Relaxed structures: AgCuIn4

The amount of Mg in AgCuIn4 was varied, by putting it in place of one Ag atom in cells of 48 and 24 atoms. In each cell the atoms and the lattice relaxed.

AgCuIn4 (I422), relaxed in r2SCAN+D4 (our DFT code):
{"group": "I422", "cell": {"a": 6.748, "c": 5.455}, "sites": [["Ag", "2b", 0, 0, 0.5], ["Cu", "2a", 0, 0, 0], ["In", "8j", 0.1582, 0.3418, 0.75]]}

AgCuIn4 (I422), relaxed in PBE (CP2K):
{"group": "I422", "cell": {"a": 6.89, "c": 5.606}, "sites": [["Ag", "2b", 0, 0, 0.5], ["Cu", "2a", 0, 0, 0], ["In", "8j", 0.1582, 0.3418, 0.75]]}

Mg substituting for Ag in AgCuIn4 (I422), 12.5% Mg, relaxed in r2SCAN (our DFT code) (doubtful: differences from other cells or methods may come from unequal k-meshes, smearings or other settings):
{"group": "I422", "cell": {"a": 13.667, "c": 10.82}, "sites": [["Ag", "2a", 0, 0, 0], ["Ag", "4c", 0, 0.5, 0], ["Ag", "8j", 0.2491, 0.2509, 0.25], ["Cu", "4d", 0, 0.5, 0.25], ["Cu", "4e", 0, 0, 0.252], ["Cu", "8g", 0.2479, 0.2479, 0], ["In", "16k", 0.0782, 0.1706, 0.1258], ["In", "16k", 0.0792, 0.3294, 0.3754], ["In", "16k", 0.0792, 0.3288, 0.8742], ["In", "16k", 0.0815, 0.1733, 0.6248], ["Mg", "2b", 0, 0, 0.5]]}

Mg substituting for Ag in AgCuIn4 (I422), 12.5% Mg, relaxed in PBEsol (our DFT code) (doubtful: differences from other cells or methods may come from unequal k-meshes, smearings or other settings):
{"group": "I422", "cell": {"a": 13.545, "c": 10.757}, "sites": [["Ag", "2b", 0, 0, 0.5], ["Ag", "4c", 0, 0.5, 0], ["Ag", "8j", 0.2494, 0.2506, 0.75], ["Cu", "4d", 0, 0.5, 0.25], ["Cu", "4e", 0, 0, 0.2481], ["Cu", "8g", 0.248, 0.248, 0.5], ["In", "16k", 0.0784, 0.1705, 0.6258], ["In", "16k", 0.0791, 0.3288, 0.3745], ["In", "16k", 0.0792, 0.3293, 0.8752], ["In", "16k", 0.0814, 0.1734, 0.1251], ["Mg", "2a", 0, 0, 0]]}

Mg substituting for Ag in AgCuIn4 (I422), 12.5% Mg, relaxed in r2SCAN+D4 (our DFT code) (doubtful: differences from other cells or methods may come from unequal k-meshes, smearings or other settings):
{"group": "I422", "cell": {"a": 13.615, "c": 10.75}, "sites": [["Ag", "2a", 0, 0, 0], ["Ag", "4c", 0, 0.5, 0], ["Ag", "8j", 0.2493, 0.2507, 0.25], ["Cu", "4d", 0, 0.5, 0.25], ["Cu", "4e", 0, 0, 0.252], ["Cu", "8g", 0.248, 0.248, 0], ["In", "16k", 0.0782, 0.1707, 0.1259], ["In", "16k", 0.0791, 0.3293, 0.3752], ["In", "16k", 0.0792, 0.3288, 0.8745], ["In", "16k", 0.0811, 0.1733, 0.6248], ["Mg", "2b", 0, 0, 0.5]]}

Mg substituting for Ag in AgCuIn4 (I422), 25% Mg, relaxed in r2SCAN (our DFT code) (doubtful: differences from other cells or methods may come from unequal k-meshes, smearings or other settings):
{"group": "I422", "cell": {"a": 9.664, "c": 10.89}, "sites": [["Ag", "2b", 0, 0, 0.5], ["Ag", "4d", 0, 0.5, 0.25], ["Cu", "4c", 0, 0.5, 0], ["Cu", "4e", 0, 0, 0.2473], ["In", "16k", 0.0899, 0.2495, 0.3739], ["In", "16k", 0.0942, 0.2538, 0.8745], ["Mg", "2a", 0, 0, 0]]}

Mg substituting for Ag in AgCuIn4 (I422), 25% Mg, relaxed in PBEsol (our DFT code) (doubtful: differences from other cells or methods may come from unequal k-meshes, smearings or other settings):
{"group": "I422", "cell": {"a": 9.589, "c": 10.806}, "sites": [["Ag", "2b", 0, 0, 0.5], ["Ag", "4d", 0, 0.5, 0.25], ["Cu", "4c", 0, 0.5, 0], ["Cu", "4e", 0, 0, 0.2475], ["In", "16k", 0.0907, 0.2495, 0.3742], ["In", "16k", 0.0936, 0.2539, 0.8742], ["Mg", "2a", 0, 0, 0]]}

Mg substituting for Ag in AgCuIn4 (I422), 25% Mg, relaxed in r2SCAN+D4 (our DFT code) (doubtful: differences from other cells or methods may come from unequal k-meshes, smearings or other settings):
{"group": "I422", "cell": {"a": 9.616, "c": 10.843}, "sites": [["Ag", "2b", 0, 0, 0.5], ["Ag", "4d", 0, 0.5, 0.25], ["Cu", "4c", 0, 0.5, 0], ["Cu", "4e", 0, 0, 0.2469], ["In", "16k", 0.0906, 0.2495, 0.3743], ["In", "16k", 0.0936, 0.2536, 0.874], ["Mg", "2a", 0, 0, 0]]}

Mg substituting for Ag in AgCuIn4 (I422), 25% Mg, relaxed in PBE (CP2K) (doubtful: differences from other cells or methods may come from unequal k-meshes, smearings or other settings):
{"group": "I422", "cell": {"a": 9.855, "c": 11.084}, "sites": [["Ag", "2b", 0, 0, 0.5], ["Ag", "4d", 0, 0.5, 0.25], ["Cu", "4c", 0, 0.5, 0], ["Cu", "4e", 0, 0, 0.2479], ["In", "16k", 0.0914, 0.2495, 0.3745], ["In", "16k", 0.0939, 0.2543, 0.8739], ["Mg", "2a", 0, 0, 0]]}
